Relaxed structures: CoGa

In CoGa, every Co atom was replaced by Mg or Rh. Each began in the structure of CoGa, and the atoms and the lattice relaxed within its symmetry.

CoGa (Pm-3m), relaxed in optB86b-vdW (VASP):
{"group": "Pm-3m", "cell": {"a": 2.856}, "sites": [["Co", "1a", 0, 0, 0], ["Ga", "1b", 0.5, 0.5, 0.5]]}

CoGa (Pm-3m), relaxed in MS-PBEl (VASP):
{"group": "Pm-3m", "cell": {"a": 2.843}, "sites": [["Co", "1a", 0, 0, 0], ["Ga", "1b", 0.5, 0.5, 0.5]]}

MgGa (Pm-3m), unstable to distortion according to a learned potential, relaxed in r2SCAN (our DFT code):
{"group": "Pm-3m", "cell": {"a": 3.342}, "sites": [["Ga", "1b", 0.5, 0.5, 0.5], ["Mg", "1a", 0, 0, 0]]}

MgGa (Pm-3m), unstable to distortion according to a learned potential, relaxed in PBEsol (our DFT code):
{"group": "Pm-3m", "cell": {"a": 3.345}, "sites": [["Ga", "1b", 0.5, 0.5, 0.5], ["Mg", "1a", 0, 0, 0]]}

MgGa (Pm-3m), unstable to distortion according to a learned potential, relaxed in optB86b-vdW (VASP):
{"group": "Pm-3m", "cell": {"a": 3.362}, "sites": [["Ga", "1b", 0.5, 0.5, 0.5], ["Mg", "1a", 0, 0, 0]]}

MgGa (Pm-3m), unstable to distortion according to a learned potential, relaxed in MS-PBEl (VASP):
{"group": "Pm-3m", "cell": {"a": 3.364}, "sites": [["Ga", "1b", 0.5, 0.5, 0.5], ["Mg", "1a", 0, 0, 0]]}

MgGa (Pm-3m), unstable to distortion according to a learned potential, relaxed in r2SCAN+SOC (our DFT code):
{"group": "Pm-3m", "cell": {"a": 3.342}, "sites": [["Ga", "1b", 0.5, 0.5, 0.5], ["Mg", "1a", 0, 0, 0]]}

MgGa (Pm-3m), unstable to distortion according to a learned potential, relaxed in HSE06 (our DFT code):
{"group": "Pm-3m", "cell": {"a": 3.375}, "sites": [["Ga", "1b", 0.5, 0.5, 0.5], ["Mg", "1a", 0, 0, 0]]}

MgGa (Pm-3m), unstable to distortion according to a learned potential, relaxed in HISS (our DFT code):
{"group": "Pm-3m", "cell": {"a": 3.365}, "sites": [["Ga", "1b", 0.5, 0.5, 0.5], ["Mg", "1a", 0, 0, 0]]}

MgGa (Pm-3m), unstable to distortion according to a learned potential, relaxed in WC (SIESTA):
{"group": "Pm-3m", "cell": {"a": 3.37}, "sites": [["Ga", "1b", 0.5, 0.5, 0.5], ["Mg", "1a", 0, 0, 0]]}

RhGa (Pm-3m), relaxed in optB86b-vdW (VASP):
{"group": "Pm-3m", "cell": {"a": 3.013}, "sites": [["Ga", "1b", 0.5, 0.5, 0.5], ["Rh", "1a", 0, 0, 0]]}

RhGa (Pm-3m), relaxed in MS-PBEl (VASP):
{"group": "Pm-3m", "cell": {"a": 3.003}, "sites": [["Ga", "1b", 0.5, 0.5, 0.5], ["Rh", "1a", 0, 0, 0]]}

RhGa (Pm-3m), relaxed in HSE06 (our DFT code):
{"group": "Pm-3m", "cell": {"a": 2.999}, "sites": [["Ga", "1b", 0.5, 0.5, 0.5], ["Rh", "1a", 0, 0, 0]]}

RhGa (Pm-3m), relaxed in HISS (our DFT code):
{"group": "Pm-3m", "cell": {"a": 2.984}, "sites": [["Ga", "1b", 0.5, 0.5, 0.5], ["Rh", "1a", 0, 0, 0]]}

RhGa (Pm-3m), relaxed in WC (SIESTA):
{"group": "Pm-3m", "cell": {"a": 3.014}, "sites": [["Ga", "1b", 0.5, 0.5, 0.5], ["Rh", "1a", 0, 0, 0]]}

RhGa (Pm-3m), held on the lattice of CoGa, relaxed in r2SCAN (our DFT code):
{"group": "Pm-3m", "cell": {"a": 2.844}, "sites": [["Ga", "1b", 0.5, 0.5, 0.5], ["Rh", "1a", 0, 0, 0]]}

RhGa (Pm-3m), held on the lattice of CoGa, relaxed in PBEsol (our DFT code):
{"group": "Pm-3m", "cell": {"a": 2.84}, "sites": [["Ga", "1b", 0.5, 0.5, 0.5], ["Rh", "1a", 0, 0, 0]]}

RhGa (Pm-3m), held on the lattice of CoGa, relaxed in optB86b-vdW (VASP):
{"group": "Pm-3m", "cell": {"a": 2.856}, "sites": [["Ga", "1b", 0.5, 0.5, 0.5], ["Rh", "1a", 0, 0, 0]]}

RhGa (Pm-3m), held on the lattice of CoGa, relaxed in MS-PBEl (VASP):
{"group": "Pm-3m", "cell": {"a": 2.843}, "sites": [["Ga", "1b", 0.5, 0.5, 0.5], ["Rh", "1a", 0, 0, 0]]}

RhGa (Pm-3m), held on the lattice of CoGa, relaxed in r2SCAN+SOC (our DFT code):
{"group": "Pm-3m", "cell": {"a": 2.844}, "sites": [["Ga", "1b", 0.5, 0.5, 0.5], ["Rh", "1a", 0, 0, 0]]}

RhGa (Pm-3m), held on the lattice of CoGa, relaxed in HSE06 (our DFT code):
{"group": "Pm-3m", "cell": {"a": 2.838}, "sites": [["Ga", "1b", 0.5, 0.5, 0.5], ["Rh", "1a", 0, 0, 0]]}

RhGa (Pm-3m), held on the lattice of CoGa, relaxed in HISS (our DFT code):
{"group": "Pm-3m", "cell": {"a": 2.817}, "sites": [["Ga", "1b", 0.5, 0.5, 0.5], ["Rh", "1a", 0, 0, 0]]}

RhGa (Pm-3m), held on the lattice of CoGa, relaxed in WC (SIESTA):
{"group": "Pm-3m", "cell": {"a": 2.855}, "sites": [["Ga", "1b", 0.5, 0.5, 0.5], ["Rh", "1a", 0, 0, 0]]}
